Relaxed structures: PbSn3O4

In PbSn3O4 at 2 GPa, every Pb atom was replaced by Ca, Ge or Ba. Each began in the structure of PbSn3O4, and the atoms and the lattice relaxed at 2 GPa within its symmetry.

PbSn3O4 (Cm), at 2 GPa, relaxed in rev-vdW-DF2 (Quantum ESPRESSO):
{"group": "Cm", "cell": {"a": 4.995, "b": 4.714, "c": 11.692, "beta": 90.84}, "sites": [["O", "2a", 0.0132, 0, 0.3195], ["O", "2a", 0.0522, 0.5, 0.4515], ["O", "2a", 0.4338, 0, 0.9575], ["O", "2a", 0.4441, 0.5, 0.8223], ["Pb", "2a", 0.4829, 0, 0.7636], ["Sn", "2a", 0.0123, 0, 0.0038], ["Sn", "2a", 0.0772, 0.5, 0.2645], ["Sn", "2a", 0.4842, 0.5, 0.5004]]}

PbSn3O4 (Cm), at 2 GPa, relaxed in r2SCAN+rVV10 (VASP):
{"group": "Cm", "cell": {"a": 4.982, "b": 4.629, "c": 11.71, "beta": 91.04}, "sites": [["O", "2a", 0.0045, 0, 0.322], ["O", "2a", 0.0504, 0.5, 0.4488], ["O", "2a", 0.4339, 0, 0.955], ["O", "2a", 0.4439, 0.5, 0.8254], ["Pb", "2a", 0.4913, 0, 0.7641], ["Sn", "2a", 0.0218, 0, 0.0035], ["Sn", "2a", 0.082, 0.5, 0.2643], ["Sn", "2a", 0.4723, 0.5, 0.4999]]}

CaSn3O4 (Cm), at 2 GPa, relaxed in rev-vdW-DF2 (Quantum ESPRESSO):
{"group": "Cm", "cell": {"a": 4.87, "b": 4.677, "c": 11.564, "beta": 95.79}, "sites": [["Ca", "2a", 0.3847, 0, 0.7764], ["O", "2a", 0.0709, 0, 0.3221], ["O", "2a", 0.1285, 0.5, 0.4559], ["O", "2a", 0.3804, 0.5, 0.8021], ["O", "2a", 0.3936, 0, 0.9661], ["Sn", "2a", 0.0754, 0, 0.5034], ["Sn", "2a", 0.107, 0.5, 0.2606], ["Sn", "2a", 0.4595, 0.5, 0.9965]]}

CaSn3O4 (Cm), at 2 GPa, relaxed in r2SCAN+rVV10 (VASP):
{"group": "Cm", "cell": {"a": 4.884, "b": 4.597, "c": 11.507, "beta": 95.75}, "sites": [["Ca", "2a", 0.3854, 0, 0.7742], ["O", "2a", 0.0658, 0, 0.3242], ["O", "2a", 0.1306, 0.5, 0.4545], ["O", "2a", 0.3795, 0.5, 0.8064], ["O", "2a", 0.385, 0, 0.9654], ["Sn", "2a", 0.0651, 0, 0.503], ["Sn", "2a", 0.1243, 0.5, 0.2581], ["Sn", "2a", 0.4643, 0.5, 0.9972]]}

GeSn3O4 (Cm), at 2 GPa, relaxed in rev-vdW-DF2 (Quantum ESPRESSO):
{"group": "Cm", "cell": {"a": 4.886, "b": 4.657, "c": 11.41, "beta": 92.61}, "sites": [["Ge", "2a", 0.0114, 0.5, 0.7727], ["O", "2a", 0.0156, 0, 0.3219], ["O", "2a", 0.054, 0.5, 0.4562], ["O", "2a", 0.3981, 0.5, 0.814], ["O", "2a", 0.4365, 0, 0.9392], ["Sn", "2a", 0.0062, 0, 0.5125], ["Sn", "2a", 0.0111, 0, 0.9984], ["Sn", "2a", 0.067, 0.5, 0.2682]]}

GeSn3O4 (Cm), at 2 GPa, relaxed in r2SCAN+rVV10 (VASP):
{"group": "Cm", "cell": {"a": 4.853, "b": 4.58, "c": 11.458, "beta": 92.0}, "sites": [["Ge", "2a", 0.0306, 0.5, 0.7734], ["O", "2a", 0.0014, 0, 0.3245], ["O", "2a", 0.0407, 0.5, 0.4528], ["O", "2a", 0.4114, 0.5, 0.8179], ["O", "2a", 0.445, 0, 0.9368], ["Sn", "2a", 0.0264, 0, 0.998], ["Sn", "2a", 0.0656, 0.5, 0.2683], ["Sn", "2a", 0.4789, 0.5, 0.5115]]}

BaSn3O4 (Cm), at 2 GPa, relaxed in rev-vdW-DF2 (Quantum ESPRESSO):
{"group": "Cm", "cell": {"a": 5.166, "b": 4.836, "c": 11.342, "beta": 91.59}, "sites": [["Ba", "2a", 0.456, 0, 0.247], ["O", "2a", 0.0342, 0, 0.687], ["O", "2a", 0.0797, 0.5, 0.5393], ["O", "2a", 0.3969, 0, 0.0202], ["O", "2a", 0.4468, 0.5, 0.179], ["Sn", "2a", 0.106, 0.5, 0.7451], ["Sn", "2a", 0.4875, 0.5, 0.9934], ["Sn", "2a", 0.4929, 0.5, 0.506]]}

BaSn3O4 (Cm), at 2 GPa, relaxed in r2SCAN+rVV10 (VASP):
{"group": "Cm", "cell": {"a": 5.127, "b": 4.724, "c": 11.428, "beta": 91.72}, "sites": [["Ba", "2a", 0.4586, 0, 0.247], ["O", "2a", 0.0255, 0, 0.6826], ["O", "2a", 0.0738, 0.5, 0.5432], ["O", "2a", 0.3995, 0, 0.0236], ["O", "2a", 0.4492, 0.5, 0.1744], ["Sn", "2a", 0.1193, 0.5, 0.7466], ["Sn", "2a", 0.4796, 0.5, 0.5059], ["Sn", "2a", 0.4944, 0.5, 0.9935]]}
